Relaxed structures: TiTaNiAl5

In TiTaNiAl5, every Al atom was replaced by Si, Ga or Ge. Each began in the structure of TiTaNiAl5, and the atoms and the lattice relaxed within its symmetry.

TiTaNiAl5 (P4/mmm), spin-polarized, relaxed in r2SCAN:
{"group": "P4/mmm", "cell": {"a": 3.791, "c": 8.416}, "sites": [["Al", "1c", 0.5, 0.5, 0], ["Al", "4i", 0, 0.5, 0.2606], ["Ni", "1b", 0, 0, 0.5], ["Ta", "1a", 0, 0, 0], ["Ti", "1d", 0.5, 0.5, 0.5]]}

TiTaNiAl5 (P4/mmm), spin-polarized, relaxed in PBEsol:
{"group": "P4/mmm", "cell": {"a": 3.783, "c": 8.385}, "sites": [["Al", "1c", 0.5, 0.5, 0], ["Al", "4i", 0, 0.5, 0.2614], ["Ni", "1b", 0, 0, 0.5], ["Ta", "1a", 0, 0, 0], ["Ti", "1d", 0.5, 0.5, 0.5]]}

TiTaNiAl5 (P4/mmm), spin-polarized, relaxed in HSE06 (doubtful):
{"group": "P4/mmm", "cell": {"a": 3.812, "c": 8.404}, "sites": [["Al", "1c", 0.5, 0.5, 0], ["Al", "4i", 0, 0.5, 0.2609], ["Ni", "1b", 0, 0, 0.5], ["Ta", "1a", 0, 0, 0], ["Ti", "1d", 0.5, 0.5, 0.5]]}

TiTaNiAl5 (P4/mmm), spin-polarized, relaxed in HSE12 (doubtful):
{"group": "P4/mmm", "cell": {"a": 3.825, "c": 8.364}, "sites": [["Al", "1c", 0.5, 0.5, 0], ["Al", "4i", 0, 0.5, 0.2603], ["Ni", "1b", 0, 0, 0.5], ["Ta", "1a", 0, 0, 0], ["Ti", "1d", 0.5, 0.5, 0.5]]}

TiTaNiSi5 (P4/mmm), unstable to distortion according to a learned potential, relaxed in PBEsol:
{"group": "P4/mmm", "cell": {"a": 3.665, "c": 8.016}, "sites": [["Ni", "1b", 0, 0, 0.5], ["Si", "1c", 0.5, 0.5, 0], ["Si", "4i", 0, 0.5, 0.2691], ["Ta", "1a", 0, 0, 0], ["Ti", "1d", 0.5, 0.5, 0.5]]}

TiTaNiSi5 (P4/mmm), unstable to distortion according to a learned potential, relaxed in HSE06:
{"group": "P4/mmm", "cell": {"a": 3.694, "c": 7.941}, "sites": [["Ni", "1b", 0, 0, 0.5], ["Si", "1c", 0.5, 0.5, 0], ["Si", "4i", 0, 0.5, 0.2701], ["Ta", "1a", 0, 0, 0], ["Ti", "1d", 0.5, 0.5, 0.5]]}

TiTaNiSi5 (P4/mmm), unstable to distortion according to a learned potential, relaxed in HSE12:
{"group": "P4/mmm", "cell": {"a": 3.692, "c": 7.904}, "sites": [["Ni", "1b", 0, 0, 0.5], ["Si", "1c", 0.5, 0.5, 0], ["Si", "4i", 0, 0.5, 0.2704], ["Ta", "1a", 0, 0, 0], ["Ti", "1d", 0.5, 0.5, 0.5]]}

TiTaNiGa5 (P4/mmm), spin-polarized, unstable to distortion according to a learned potential, relaxed in PBEsol:
{"group": "P4/mmm", "cell": {"a": 3.732, "c": 8.497}, "sites": [["Ga", "1c", 0.5, 0.5, 0], ["Ga", "4i", 0, 0.5, 0.2663], ["Ni", "1b", 0, 0, 0.5], ["Ta", "1a", 0, 0, 0], ["Ti", "1d", 0.5, 0.5, 0.5]]}

TiTaNiGa5 (P4/mmm), spin-polarized, unstable to distortion according to a learned potential, relaxed in HSE06 (doubtful):
{"group": "P4/mmm", "cell": {"a": 3.778, "c": 8.517}, "sites": [["Ga", "1c", 0.5, 0.5, 0], ["Ga", "4i", 0, 0.5, 0.266], ["Ni", "1b", 0, 0, 0.5], ["Ta", "1a", 0, 0, 0], ["Ti", "1d", 0.5, 0.5, 0.5]]}

TiTaNiGa5 (P4/mmm), spin-polarized, unstable to distortion according to a learned potential, relaxed in HSE12 (doubtful):
{"group": "P4/mmm", "cell": {"a": 3.785, "c": 8.485}, "sites": [["Ga", "1c", 0.5, 0.5, 0], ["Ga", "4i", 0, 0.5, 0.2647], ["Ni", "1b", 0, 0, 0.5], ["Ta", "1a", 0, 0, 0], ["Ti", "1d", 0.5, 0.5, 0.5]]}

TiTaNiGe5 (P4/mmm), unstable to distortion according to a learned potential, relaxed in PBEsol:
{"group": "P4/mmm", "cell": {"a": 3.816, "c": 8.411}, "sites": [["Ge", "1c", 0.5, 0.5, 0], ["Ge", "4i", 0, 0.5, 0.2728], ["Ni", "1b", 0, 0, 0.5], ["Ta", "1a", 0, 0, 0], ["Ti", "1d", 0.5, 0.5, 0.5]]}

TiTaNiGe5 (P4/mmm), unstable to distortion according to a learned potential, relaxed in HSE06:
{"group": "P4/mmm", "cell": {"a": 3.843, "c": 8.367}, "sites": [["Ge", "1c", 0.5, 0.5, 0], ["Ge", "4i", 0, 0.5, 0.2738], ["Ni", "1b", 0, 0, 0.5], ["Ta", "1a", 0, 0, 0], ["Ti", "1d", 0.5, 0.5, 0.5]]}

TiTaNiGe5 (P4/mmm), unstable to distortion according to a learned potential, relaxed in HSE12:
{"group": "P4/mmm", "cell": {"a": 3.837, "c": 8.333}, "sites": [["Ge", "1c", 0.5, 0.5, 0], ["Ge", "4i", 0, 0.5, 0.2741], ["Ni", "1b", 0, 0, 0.5], ["Ta", "1a", 0, 0, 0], ["Ti", "1d", 0.5, 0.5, 0.5]]}

TiTaNiGa5 (P4/mmm), held on the lattice of TiTaNiAl5, spin-polarized, relaxed in r2SCAN:
{"group": "P4/mmm", "cell": {"a": 3.791, "c": 8.415}, "sites": [["Ga", "1c", 0.5, 0.5, 0], ["Ga", "4i", 0, 0.5, 0.2668], ["Ni", "1b", 0, 0, 0.5], ["Ta", "1a", 0, 0, 0], ["Ti", "1d", 0.5, 0.5, 0.5]]}

TiTaNiGa5 (P4/mmm), held on the lattice of TiTaNiAl5, spin-polarized, relaxed in PBEsol:
{"group": "P4/mmm", "cell": {"a": 3.783, "c": 8.384}, "sites": [["Ga", "1c", 0.5, 0.5, 0], ["Ga", "4i", 0, 0.5, 0.2674], ["Ni", "1b", 0, 0, 0.5], ["Ta", "1a", 0, 0, 0], ["Ti", "1d", 0.5, 0.5, 0.5]]}

TiTaNiGa5 (P4/mmm), held on the lattice of TiTaNiAl5, spin-polarized, relaxed in HSE06 (doubtful):
{"group": "P4/mmm", "cell": {"a": 3.812, "c": 8.404}, "sites": [["Ga", "1c", 0.5, 0.5, 0], ["Ga", "4i", 0, 0.5, 0.2658], ["Ni", "1b", 0, 0, 0.5], ["Ta", "1a", 0, 0, 0], ["Ti", "1d", 0.5, 0.5, 0.5]]}

TiTaNiGa5 (P4/mmm), held on the lattice of TiTaNiAl5, spin-polarized, relaxed in HSE12 (doubtful):
{"group": "P4/mmm", "cell": {"a": 3.825, "c": 8.365}, "sites": [["Ga", "1c", 0.5, 0.5, 0], ["Ga", "4i", 0, 0.5, 0.2648], ["Ni", "1b", 0, 0, 0.5], ["Ta", "1a", 0, 0, 0], ["Ti", "1d", 0.5, 0.5, 0.5]]}
